Computed properties of HfMoTiO6 (Imm2)

HfMoTiO6 was derived from HfZrTiO6 (Imm2; itself made from HfO2 by substitution) by replacing Zr by Mo.

Method
PBE: plane-wave DFT, gave the structure
MACE-MPA-0: machine-learned potential, relaxed for itself

Computing times, on virtual CPUs of a shared Intel Xeon (Granite Rapids) server
Method | k-points | One run
PBE | 9×9×9 | 77 s on 6 CPUs
MACE-MPA-0 | n/a | under 1 s on 1 CPU
One run is the wall time to compute the 9-atom cell from scratch, at fixed geometry with those k-points, plus any analysis of its bands, orbitals and charges, which differs between methods.

A machine-learned potential finds that this structure, once disturbed, distorts and gains at least 87 meV per atom. Bulk HfMoTiO6 was computed with parallel spins. At its relaxed geometry under PBE, the lower of two antiparallel starts ends within 15 meV per magnetic atom, so the true order is left open.

Properties
Method | Band gap (eV) | Formation energy (eV/atom) | Spin moment per atom (μB) | Volume per atom (Å³)
PBE | 0.38 | −2.564 | 0.22 | 10.20
MACE-MPA-0 | n/a | n/a | n/a | 10.42

In PBE the valence edge is mainly Mo d and O p; the conduction edge is mainly Ti d.

Stability
At 0 K, MACE-MPA-0 finds it unstable, with imaginary vibration at the zone centre (down to 105i cm⁻¹).

Structure
data_HfMoTiO6
_symmetry_space_group_name_H-M 'Imm2'
_symmetry_Int_Tables_number 44
_cell_length_a 3.513
_cell_length_b 4.965
_cell_length_c 10.522
_cell_angle_alpha 90
_cell_angle_beta 90
_cell_angle_gamma 90
loop_
_atom_site_label
_atom_site_fract_x
_atom_site_fract_y
_atom_site_fract_z
O1 0 0.2427 0.4994
O2 0 0.2556 0.8302
O3 0 0.252 0.1718
Ti1 0 0 0.3305
Mo1 0 0 0.6686
Hf1 0 0 0.9981

Hf has 8 O at 2.17 to 2.21 Å; Ti has 8 O at 2.09 to 2.15 Å; Mo has 8 O at 2.12 to 2.15 Å.